Relaxed structures: FeI2

One point defect at a time was put into FeI2: Fe vacancy; I vacancy; Fe interstitial. The perfect cell has 24 atoms. Its lattice was held, and the atoms relaxed.

FeI2 (P-3m1), spin-polarized, relaxed in rev-vdW-DF2 (VASP):
{"group": "P-3m1", "cell": {"a": 3.959, "c": 6.626}, "sites": [["Fe", "1a", 0, 0, 0], ["I", "2d", "1/3", "2/3", 0.7556]]}

A neutral Fe vacancy in FeI2 (P-3m1), 24-atom cell, spin-polarized, relaxed in rev-vdW-DF2 (VASP):
{"group": "P-3m1", "cell": {"a": 7.919, "c": 13.251}, "sites": [["Fe", "1b", 0, 0, 0.5], ["Fe", "3e", 0, 0.5, 0], ["Fe", "3f", 0, 0.5, 0.5], ["I", "2d", "1/3", "2/3", 0.3781], ["I", "2d", "1/3", "2/3", 0.8738], ["I", "6i", 0.1663, 0.3326, 0.6228], ["I", "6i", 0.1695, 0.3391, 0.119]]}

A neutral I vacancy in FeI2 (P-3m1), 24-atom cell, spin-polarized, relaxed in rev-vdW-DF2 (VASP):
{"group": "P3", "cell": {"a": 7.919, "c": 13.251}, "sites": [["Fe", "1b", "1/3", "2/3", 0.4948], ["Fe", "1b", "1/3", "2/3", 0.9973], ["Fe", "3d", 0.324, 0.1565, 0.5016], ["Fe", "3d", 0.4565, 0.2641, 0.9981], ["I", "1a", 0, 0, 0.6281], ["I", "1c", "2/3", "1/3", 0.3836], ["I", "1c", "2/3", "1/3", 0.8333], ["I", "3d", 0.006, 0.5039, 0.6192], ["I", "3d", 0.1337, 0.8078, 0.8958], ["I", "3d", 0.1583, 0.8286, 0.3765], ["I", "3d", 0.4455, 0.002, 0.1314]]}

A neutral Fe interstitial in FeI2 (P-3m1), 24-atom cell, spin-polarized, relaxed in rev-vdW-DF2 (VASP):
{"group": "P3m1", "cell": {"a": 7.919, "c": 13.251}, "sites": [["Fe", "1a", 0, 0, 0.006], ["Fe", "1a", 0, 0, 0.488], ["Fe", "1b", "1/3", "2/3", 0.5478], ["Fe", "3d", 0.0167, 0.5084, 0.0045], ["Fe", "3d", 0.5593, 0.1186, 0.5055], ["I", "1b", "1/3", "2/3", 0.3609], ["I", "1b", "1/3", "2/3", 0.8752], ["I", "1c", "2/3", "1/3", 0.1198], ["I", "1c", "2/3", "1/3", 0.6702], ["I", "3d", 0.1601, 0.3203, 0.6216], ["I", "3d", 0.1667, 0.3334, 0.1275], ["I", "3d", 0.3301, 0.1651, 0.8863], ["I", "3d", 0.3319, 0.166, 0.3728]]}
